Crystal record: YPt7 (Fm-3m)

YPt7 was derived from ScPt7 (Fm-3m) by replacing Sc by Y.

We optimised the atoms and lattice with plane-wave r2SCAN in VASP, keeping the symmetry. We then ran the hybrid HSE06 (VASP) on the result. For comparison we relaxed it with PBEsol (VASP) and the machine-learned potential PET-OMAD-S.

Computing times, on virtual CPUs of a shared AMD EPYC server
Method | k-points | One run
r2SCAN (VASP) | 8×8×8 | not given
r2SCAN (GPAW) | 8×8×8 | 2.1 min on 8 CPUs
PBEsol (VASP) | 8×8×8 | not given
MVS (VASP) | 8×8×8 | not given
r2SCAN+rVV10 (VASP) | 8×8×8 | not given
HSE06 (VASP) | 6×6×6 | not given
MN12-SX (VASP) | 6×6×6 | not given
PET-OMAD-S | n/a | under 1 s on 1 CPU
One run is the wall time to compute the 8-atom cell from scratch, at fixed geometry with those k-points, plus any analysis of its bands, orbitals and charges, which differs between methods. HSE06 (VASP) takes its exact exchange from every second k-point along each axis. MN12-SX (VASP) takes its exact exchange from every second k-point along each axis.

HSE06 tends to make a metal's bands too wide and its moments too large, so a GGA is often nearer to measurement. The density of states is a broadened average over interpolated bands, and can be 20% or more from the value at the Fermi level itself.

{"space_group": "Fm-3m (No. 225)", "abc_angstrom": [8.039, 8.039, 8.039], "angles": [90, 90, 90], "sites": [["Y", "4a", 0, 0, 0], ["Pt", "4b", 0, 0, 0.5], ["Pt", "24d", 0, 0.25, 0.25]]}

Formation energy (eV/atom): r2SCAN gives −0.515, PBEsol gives −0.473, PET-OMAD-S gives −0.491
Volume per atom (Å³): r2SCAN gives 16.23, PBEsol gives 15.84, PET-OMAD-S gives 15.81
Bulk modulus (GPa): PET-OMAD-S gives 211
Density of states at E_F (states/eV per atom): r2SCAN gives 0.95, HSE06 gives 0.71, PBEsol gives 1.00

It has no band gap in r2SCAN, and the states at the Fermi level are mainly Pt d. It has none in HSE06 or MN12-SX either. With 11×11×11 k-points in place of 8×8×8, r2SCAN gives a density of states at E_F of 1.07 states/eV per atom.

At 0 K, PET-OMAD-S finds no imaginary vibration in a supercell of 64 atoms.